Relaxed structures: SrNiOTe

In SrNiOTe, every Ni atom was replaced by Mn, Fe or Zn. Each began in the structure of SrNiOTe, and the atoms and the lattice relaxed within its symmetry.

SrZnOTe (Cmcm), held on the lattice of SrNiOTe, relaxed in PBEsol:
{"group": "Cmcm", "cell": {"a": 4.448, "b": 19.223, "c": 3.86}, "sites": [["O", "4c", 0, 0.0485, 0.25], ["Sr", "4c", 0, 0.3681, 0.75], ["Te", "4c", 0, 0.1927, 0.75], ["Zn", "4c", 0, 0.0556, 0.75]]}
